Ti2Co3NiSiGe3 (P1)

Ti2Co3NiSiGe3 was derived from Hf2Co3NiSi4 (C222; itself made from Co2HfSi2 by substitution) by replacing Hf by Ti, then replacing 75% of the Si by Ge in an ordered pattern.

Method
r2SCAN: meta-GGA DFT (our DFT code), gave the structure
HSE06: hybrid DFT (our DFT code), relaxed for itself
PBEsol: plane-wave DFT (our DFT code), relaxed for itself
PET-OMat-S: machine-learned potential, relaxed for itself

Computing times, on virtual CPUs of a shared AMD EPYC server
Method | k-points | One run
r2SCAN (our DFT code) | 7×7×6 | 2.7 min on 2 CPUs
r2SCAN (VASP) | 7×7×6 | not given
PBEsol (our DFT code) | 7×7×6 | 3.3 min on 1 CPU
r2SCAN+rVV10 (our DFT code) | 7×7×6 | 3.2 min on 1 CPU
HSE06 (our DFT code) | 7×7×6 | 3.1 min on 8 CPUs
PET-OMat-S | n/a | under 1 s on 1 CPU
One run is the wall time to compute the 10-atom cell from scratch, at fixed geometry with those k-points, plus any analysis of its bands, orbitals and charges, which differs between methods.

The properties listed below are for a state with no moment on Co or Ni. HSE06 tends to make a metal's bands too wide and its moments too large, so a GGA is often nearer to measurement. The density of states is a broadened average over interpolated bands, and can be 20% or more from the value at the Fermi level itself.

Structure
The crystal is triclinic (P1). Its primitive cell in extended XYZ format, in Å:
10
Lattice="2.589 -5.0053 -0.003 2.5901 5.0058 0.001 -0.0019 0.0021 5.1812" pbc="T T T"
Ge 1.273 -1.374 3.877
Ge 3.9 -1.299 1.306
Ge 1.287 1.345 1.299
Si 3.896 1.298 3.873
Co 2.593 0.035 2.615
Co 2.584 -4.961 2.609
Co 2.579 -4.963 5.156
Ni 2.594 0.033 5.155
Ti 1.291 2.468 3.863
Ti 3.886 2.427 1.322

Stability
At 0 K, PET-OMat-S finds no imaginary vibration in a supercell of 80 atoms.

Properties
Method | Formation energy (eV/atom) | Volume per atom (Å³) | Bulk modulus (GPa) | Density of states within 0.4 eV of E_F (states/eV per atom)
r2SCAN | −0.323 | 13.43 | n/a | 0.71
HSE06 | −0.237 | 13.26 | n/a | 0.43
PBEsol | −0.447 | 13.29 | n/a | 0.79
PET-OMat-S | −0.370 | 13.77 | 153 | n/a

It has no band gap in r2SCAN, and the states at the Fermi level are mainly Ti d and Co d. It has none in HSE06 either.